Computed properties of Pd2Au3Ag (C2/m)

The starting structure is that of PdAu (R-3m), with 1/3 of the Pd replaced by Ag in one ordered arrangement.

Structure relaxed by r2SCAN in the program VASP. Relaxed separately: PBEsol (VASP) and the machine-learned potential SevenNet-0.

Computing times, on virtual CPUs of a shared Intel Xeon server
Method | k-points | One run
r2SCAN (VASP) | 9×9×8 | not given
r2SCAN (GPAW) | 9×9×8 | 9.3 min on 8 CPUs
PBEsol (VASP) | 9×9×8 | not given
SevenNet-0 | n/a | under 1 s on 1 CPU
One run is the wall time to compute the 6-atom cell from scratch, at fixed geometry with those k-points, plus any analysis of its bands, orbitals and charges, which differs between methods.

The density of states is a broadened average over interpolated bands, and can be 20% or more from the value at the Fermi level itself.

The crystal is monoclinic (C2/m). Its primitive cell in extended XYZ format, in Å:
6
Lattice="2.486 -4.3184 0.0059 2.486 4.3184 0.0059 -1.6464 0 4.6334" pbc="T T T"
Pd 1.663 2.883 2.323
Pd 1.663 -2.883 2.323
Ag 1.663 0 2.323
Au 2.486 -1.456 0.006
Au 2.486 1.456 0.006
Au 0 0 0

At 0 K, SevenNet-0 finds no imaginary vibration in a supercell of 48 atoms.

Property | r2SCAN | PBEsol | SevenNet-0
Formation energy (eV/atom) | −0.094 | −0.075 | −0.067
Volume per atom (Å³) | 16.59 | 16.04 | 17.15
Bulk modulus (GPa) | n/a | n/a | 131
Density of states at E_F (states/eV per atom) | 0.31 | 0.34 | n/a

It has no band gap in r2SCAN. The force field EAM disagrees on the bulk modulus, giving 167 GPa.